Relaxed structures: BeZn2STe2

In BeZn2STe2, one S atom in 8 was replaced by Cl or Se. All runs used one cell of 48 atoms, in which the atoms and the lattice relaxed.

BeZn2STe2 (P63mc), relaxed in r2SCAN+rVV10:
{"group": "P6_3mc", "cell": {"a": 4.026, "c": 19.863}, "sites": [["Be", "2b", "1/3", "2/3", 0.679], ["S", "2b", "1/3", "2/3", 0.7845], ["Te", "2b", "1/3", "2/3", 0.136], ["Te", "2b", "1/3", "2/3", 0.4512], ["Zn", "2b", "1/3", "2/3", 0.005], ["Zn", "2b", "1/3", "2/3", 0.3193]]}

Cl substituting for S in BeZn2STe2 (P63mc), 1 in 8, spin-polarized, relaxed in r2SCAN:
{"group": "P3m1", "cell": {"a": 8.157, "c": 19.894}, "sites": [["Be", "1a", 0, 0, 0.1753], ["Be", "1b", "1/3", "2/3", 0.6799], ["Be", "3d", 0.3334, 0.1667, 0.6797], ["Be", "3d", 0.5002, 0.0004, 0.1778], ["Cl", "1a", 0, 0, 0.2808], ["S", "1b", "1/3", "2/3", 0.7851], ["S", "3d", 0.002, 0.501, 0.2836], ["S", "3d", 0.3331, 0.1666, 0.7848], ["Te", "1a", 0, 0, 0.6362], ["Te", "1a", 0, 0, 0.9514], ["Te", "1b", "1/3", "2/3", 0.1366], ["Te", "1b", "1/3", "2/3", 0.4524], ["Te", "3d", 0.0001, 0.5, 0.9515], ["Te", "3d", 0.0001, 0.5, 0.6371], ["Te", "3d", 0.3332, 0.1666, 0.1361], ["Te", "3d", 0.3344, 0.1672, 0.4518], ["Zn", "1a", 0, 0, 0.5044], ["Zn", "1a", 0, 0, 0.8182], ["Zn", "1b", "1/3", "2/3", 0.0041], ["Zn", "1b", "1/3", "2/3", 0.3199], ["Zn", "3d", 0, 0.5, 0.8183], ["Zn", "3d", 0.0005, 0.5003, 0.5058], ["Zn", "3d", 0.3332, 0.1666, 0.0036], ["Zn", "3d", 0.3745, 0.1872, 0.3217]]}

Cl substituting for S in BeZn2STe2 (P63mc), 1 in 8, spin-polarized, relaxed in PBEsol:
{"group": "P3m1", "cell": {"a": 8.086, "c": 19.745}, "sites": [["Be", "1a", 0, 0, 0.1756], ["Be", "1b", "1/3", "2/3", 0.6796], ["Be", "3d", 0.3333, 0.1667, 0.6793], ["Be", "3d", 0.5002, 0.0004, 0.1774], ["Cl", "1a", 0, 0, 0.2815], ["S", "1b", "1/3", "2/3", 0.7852], ["S", "3d", 0.0025, 0.5013, 0.2836], ["S", "3d", 0.3332, 0.1666, 0.785], ["Te", "1a", 0, 0, 0.6365], ["Te", "1a", 0, 0, 0.9512], ["Te", "1b", "1/3", "2/3", 0.1367], ["Te", "1b", "1/3", "2/3", 0.4523], ["Te", "3d", 0.0001, 0.5001, 0.6374], ["Te", "3d", 0.3332, 0.1666, 0.1365], ["Te", "3d", 0.3345, 0.1672, 0.4517], ["Te", "3d", 0.5, 0, 0.9514], ["Zn", "1a", 0, 0, 0.5047], ["Zn", "1a", 0, 0, 0.8178], ["Zn", "1b", "1/3", "2/3", 0.0043], ["Zn", "1b", "1/3", "2/3", 0.3198], ["Zn", "3d", 0.0004, 0.5002, 0.5061], ["Zn", "3d", 0.3331, 0.1665, 0.004], ["Zn", "3d", 0.3716, 0.1858, 0.3211], ["Zn", "3d", 0.5, 0, 0.8181]]}

Cl substituting for S in BeZn2STe2 (P63mc), 1 in 8, spin-polarized, relaxed in r2SCAN+rVV10:
{"group": "P3m1", "cell": {"a": 8.111, "c": 19.823}, "sites": [["Be", "1a", 0, 0, 0.1751], ["Be", "1b", "1/3", "2/3", 0.6798], ["Be", "3d", 0.3334, 0.1667, 0.6796], ["Be", "3d", 0.5, 0.0001, 0.1779], ["Cl", "1a", 0, 0, 0.2811], ["S", "1b", "1/3", "2/3", 0.7852], ["S", "3d", 0.0021, 0.501, 0.2838], ["S", "3d", 0.3332, 0.1666, 0.785], ["Te", "1a", 0, 0, 0.6361], ["Te", "1a", 0, 0, 0.9513], ["Te", "1b", "1/3", "2/3", 0.1364], ["Te", "1b", "1/3", "2/3", 0.4524], ["Te", "3d", 0.0001, 0.5001, 0.637], ["Te", "3d", 0.3333, 0.1667, 0.1362], ["Te", "3d", 0.3343, 0.1671, 0.4515], ["Te", "3d", 0.5, 0, 0.9514], ["Zn", "1a", 0, 0, 0.5045], ["Zn", "1a", 0, 0, 0.8184], ["Zn", "1b", "1/3", "2/3", 0.0042], ["Zn", "1b", "1/3", "2/3", 0.3203], ["Zn", "3d", 0, 0.5, 0.8184], ["Zn", "3d", 0.3333, 0.1666, 0.0039], ["Zn", "3d", 0.3694, 0.1847, 0.3211], ["Zn", "3d", 0.5, 0, 0.5058]]}

Se substituting for S in BeZn2STe2 (P63mc), 1 in 8, relaxed in r2SCAN:
{"group": "P3m1", "cell": {"a": 8.107, "c": 19.974}, "sites": [["Be", "1a", 0, 0, 0.1737], ["Be", "1b", "1/3", "2/3", 0.6795], ["Be", "3d", 0.333, 0.1665, 0.6793], ["Be", "3d", 0.5002, 0.0003, 0.1788], ["S", "1b", "1/3", "2/3", 0.7845], ["S", "3d", 0.3331, 0.1666, 0.7844], ["S", "3d", 0.5002, 0.0003, 0.2842], ["Se", "1a", 0, 0, 0.2849], ["Te", "1a", 0, 0, 0.636], ["Te", "1a", 0, 0, 0.9513], ["Te", "1b", "1/3", "2/3", 0.1362], ["Te", "1b", "1/3", "2/3", 0.4518], ["Te", "3d", 0.0002, 0.5001, 0.6367], ["Te", "3d", 0.0007, 0.5004, 0.9508], ["Te", "3d", 0.3348, 0.1674, 0.1348], ["Te", "3d", 0.3348, 0.1674, 0.4526], ["Zn", "1a", 0, 0, 0.5046], ["Zn", "1a", 0, 0, 0.8194], ["Zn", "1b", "1/3", "2/3", 0.0049], ["Zn", "1b", "1/3", "2/3", 0.3198], ["Zn", "3d", 0.0001, 0.5001, 0.819], ["Zn", "3d", 0.0005, 0.5003, 0.5059], ["Zn", "3d", 0.3345, 0.1672, 0.0039], ["Zn", "3d", 0.3429, 0.1714, 0.3208]]}

Se substituting for S in BeZn2STe2 (P63mc), 1 in 8, relaxed in PBEsol:
{"group": "P3m1", "cell": {"a": 8.039, "c": 19.831}, "sites": [["Be", "1a", 0, 0, 0.1733], ["Be", "1b", "1/3", "2/3", 0.6792], ["Be", "3d", 0.3329, 0.1664, 0.679], ["Be", "3d", 0.5002, 0.0003, 0.1785], ["S", "1b", "1/3", "2/3", 0.7846], ["S", "3d", 0.3331, 0.1665, 0.7845], ["S", "3d", 0.5001, 0.0001, 0.2843], ["Se", "1a", 0, 0, 0.2849], ["Te", "1a", 0, 0, 0.6362], ["Te", "1a", 0, 0, 0.9513], ["Te", "1b", "1/3", "2/3", 0.1365], ["Te", "1b", "1/3", "2/3", 0.4517], ["Te", "3d", 0.0002, 0.5001, 0.637], ["Te", "3d", 0.0009, 0.5004, 0.9507], ["Te", "3d", 0.335, 0.1675, 0.4525], ["Te", "3d", 0.335, 0.1675, 0.135], ["Zn", "1a", 0, 0, 0.5048], ["Zn", "1a", 0, 0, 0.8193], ["Zn", "1b", "1/3", "2/3", 0.0052], ["Zn", "1b", "1/3", "2/3", 0.3196], ["Zn", "3d", 0.0001, 0.5, 0.8187], ["Zn", "3d", 0.0006, 0.5003, 0.5062], ["Zn", "3d", 0.3347, 0.1673, 0.0042], ["Zn", "3d", 0.3433, 0.1716, 0.3206]]}

Se substituting for S in BeZn2STe2 (P63mc), 1 in 8, relaxed in r2SCAN+rVV10:
{"group": "P3m1", "cell": {"a": 8.066, "c": 19.904}, "sites": [["Be", "1a", 0, 0, 0.1737], ["Be", "1b", "1/3", "2/3", 0.6794], ["Be", "3d", 0.3329, 0.1665, 0.6792], ["Be", "3d", 0.5002, 0.0003, 0.1787], ["S", "1b", "1/3", "2/3", 0.7846], ["S", "3d", 0.3331, 0.1665, 0.7845], ["S", "3d", 0.5001, 0.0002, 0.2843], ["Se", "1a", 0, 0, 0.285], ["Te", "1a", 0, 0, 0.6359], ["Te", "1a", 0, 0, 0.9512], ["Te", "1b", "1/3", "2/3", 0.1361], ["Te", "1b", "1/3", "2/3", 0.4516], ["Te", "3d", 0.0002, 0.5001, 0.6366], ["Te", "3d", 0.0008, 0.5004, 0.9507], ["Te", "3d", 0.3349, 0.1674, 0.4525], ["Te", "3d", 0.3349, 0.1674, 0.1347], ["Zn", "1a", 0, 0, 0.5047], ["Zn", "1a", 0, 0, 0.8195], ["Zn", "1b", "1/3", "2/3", 0.005], ["Zn", "1b", "1/3", "2/3", 0.3198], ["Zn", "3d", 0.0001, 0.5, 0.819], ["Zn", "3d", 0.0006, 0.5003, 0.506], ["Zn", "3d", 0.3346, 0.1673, 0.004], ["Zn", "3d", 0.343, 0.1715, 0.3209]]}
